Relaxed structures: SrZn2

In SrZn2, one Zn atom in 24 (6-fold site) was replaced by Mg, Al or Cd. All runs used one cell of 36 atoms, in which the atoms and the lattice relaxed.

SrZn2 (P63/mmc), relaxed in HSE06:
{"group": "P6_3/mmc", "cell": {"a": 5.944, "c": 9.14}, "sites": [["Sr", "4f", "1/3", "2/3", 0.5529], ["Zn", "2a", 0, 0, 0], ["Zn", "6h", 0.1563, 0.3126, 0.25]]}

Mg substituting for Zn (6-fold site) in SrZn2 (P63/mmc), 1 in 24, relaxed in r2SCAN:
{"group": "R-3", "cell": {"a": 10.213, "c": 27.005}, "sites": [["Mg", "3a", 0, 0, 0], ["Sr", "18f", 0.0005, 0.663, 0.983], ["Sr", "18f", 0.0017, 0.3371, 0.8155], ["Zn", "3b", 0, 0, 0.5], ["Zn", "6c", 0, 0, 0.1675], ["Zn", "6c", 0, 0, 0.3334], ["Zn", "18f", 0, 0.1528, 0.583], ["Zn", "18f", 0.0004, 0.1568, 0.9146], ["Zn", "18f", 0.0004, 0.8475, 0.7501]]}

Mg substituting for Zn (6-fold site) in SrZn2 (P63/mmc), 1 in 24, relaxed in PBEsol:
{"group": "R-3", "cell": {"a": 10.039, "c": 26.886}, "sites": [["Mg", "3a", 0, 0, 0], ["Sr", "18f", 0.0003, 0.3375, 0.9823], ["Sr", "18f", 0.0014, 0.6648, 0.815], ["Zn", "3b", 0, 0, 0.5], ["Zn", "6c", 0, 0, 0.1673], ["Zn", "6c", 0, 0, 0.3334], ["Zn", "18f", 0, 0.8441, 0.5831], ["Zn", "18f", 0.0003, 0.84, 0.9147], ["Zn", "18f", 0.0004, 0.1561, 0.7502]]}

Mg substituting for Zn (6-fold site) in SrZn2 (P63/mmc), 1 in 24, relaxed in HSE06:
{"group": "R-3", "cell": {"a": 10.335, "c": 27.629}, "sites": [["Mg", "3a", 0, 0, 0], ["Sr", "18f", 0.0004, 0.3369, 0.9825], ["Sr", "18f", 0.0016, 0.6648, 0.815], ["Zn", "3b", 0, 0, 0.5], ["Zn", "6c", 0, 0, 0.1673], ["Zn", "6c", 0, 0, 0.3334], ["Zn", "18f", 0.0001, 0.156, 0.7501], ["Zn", "18f", 0.0002, 0.1561, 0.4169], ["Zn", "18f", 0.0003, 0.8402, 0.9149]]}

Al substituting for Zn (6-fold site) in SrZn2 (P63/mmc), 1 in 24, relaxed in r2SCAN:
{"group": "R-3", "cell": {"a": 10.192, "c": 26.76}, "sites": [["Al", "3a", 0, 0, 0], ["Sr", "18f", 0, 0.334, 0.8503], ["Sr", "18f", 0.0002, 0.6661, 0.0172], ["Zn", "3b", 0, 0, 0.5], ["Zn", "6c", 0, 0, 0.1661], ["Zn", "6c", 0, 0, 0.3333], ["Zn", "18f", 0.0003, 0.8445, 0.9161], ["Zn", "18f", 0.0011, 0.8479, 0.5833], ["Zn", "18f", 0.0015, 0.1534, 0.7502]]}

Al substituting for Zn (6-fold site) in SrZn2 (P63/mmc), 1 in 24, relaxed in PBEsol:
{"group": "R-3", "cell": {"a": 10.02, "c": 26.649}, "sites": [["Al", "3a", 0, 0, 0], ["Sr", "18f", 0, 0.3339, 0.1491], ["Sr", "18f", 0.0002, 0.3342, 0.0177], ["Zn", "3b", 0, 0, 0.5], ["Zn", "6c", 0, 0, 0.1661], ["Zn", "6c", 0, 0, 0.3334], ["Zn", "18f", 0.0002, 0.159, 0.9161], ["Zn", "18f", 0.001, 0.1564, 0.5833], ["Zn", "18f", 0.0012, 0.8448, 0.7502]]}

Al substituting for Zn (6-fold site) in SrZn2 (P63/mmc), 1 in 24, relaxed in HSE06:
{"group": "R-3", "cell": {"a": 10.306, "c": 27.36}, "sites": [["Al", "3a", 0, 0, 0], ["Sr", "18f", 0.0001, 0.3332, 0.6489], ["Sr", "18f", 0.0004, 0.3348, 0.8507], ["Zn", "3b", 0, 0, 0.5], ["Zn", "6c", 0, 0, 0.1659], ["Zn", "6c", 0, 0, 0.3334], ["Zn", "18f", 0.0002, 0.8415, 0.9164], ["Zn", "18f", 0.0011, 0.8445, 0.5833], ["Zn", "18f", 0.0013, 0.1567, 0.7501]]}

Cd substituting for Zn (6-fold site) in SrZn2 (P63/mmc), 1 in 24, relaxed in r2SCAN:
{"group": "R-3", "cell": {"a": 10.19, "c": 26.978}, "sites": [["Cd", "3a", 0, 0, 0], ["Sr", "18f", 0, 0.3353, 0.9828], ["Sr", "18f", 0.0003, 0.6656, 0.8158], ["Zn", "3b", 0, 0, 0.5], ["Zn", "6c", 0, 0, 0.1669], ["Zn", "6c", 0, 0, 0.3335], ["Zn", "18f", 0.0003, 0.8428, 0.9145], ["Zn", "18f", 0.0013, 0.8474, 0.5832], ["Zn", "18f", 0.0016, 0.1539, 0.75]]}

Cd substituting for Zn (6-fold site) in SrZn2 (P63/mmc), 1 in 24, relaxed in PBEsol:
{"group": "R-3", "cell": {"a": 10.019, "c": 26.852}, "sites": [["Cd", "3a", 0, 0, 0], ["Sr", "18f", 0, 0.3354, 0.0178], ["Sr", "18f", 0.0001, 0.3343, 0.8153], ["Zn", "3b", 0, 0, 0.5], ["Zn", "6c", 0, 0, 0.1667], ["Zn", "6c", 0, 0, 0.3335], ["Zn", "18f", 0.0002, 0.1607, 0.9147], ["Zn", "18f", 0.0011, 0.1569, 0.5832], ["Zn", "18f", 0.0013, 0.8445, 0.7501]]}

Cd substituting for Zn (6-fold site) in SrZn2 (P63/mmc), 1 in 24, relaxed in HSE06:
{"group": "R-3", "cell": {"a": 10.315, "c": 27.586}, "sites": [["Cd", "3a", 0, 0, 0], ["Sr", "18f", 0.0001, 0.665, 0.0178], ["Sr", "18f", 0.0002, 0.6659, 0.8155], ["Zn", "3b", 0, 0, 0.5], ["Zn", "6c", 0, 0, 0.1666], ["Zn", "6c", 0, 0, 0.3336], ["Zn", "18f", 0.0001, 0.8396, 0.9149], ["Zn", "18f", 0.0013, 0.8442, 0.5832], ["Zn", "18f", 0.0013, 0.1568, 0.75]]}
